Relaxed structures: GdAgOSe

In GdAgOSe, every Gd atom was replaced by Sc, Y or Lu. Each began in the structure of GdAgOSe, and the atoms and the lattice relaxed within its symmetry.

ScAgOSe (I41md), held on the lattice of GdAgOSe, relaxed in PBEsol (VASP):
{"group": "I4_1md", "cell": {"a": 5.334, "c": 10.672}, "sites": [["Ag", "4a", 0, 0, 0.2324], ["O", "4a", 0, 0, 0.953], ["Sc", "4a", 0, 0, 0.7782], ["Se", "4a", 0, 0, 0.4964]]}
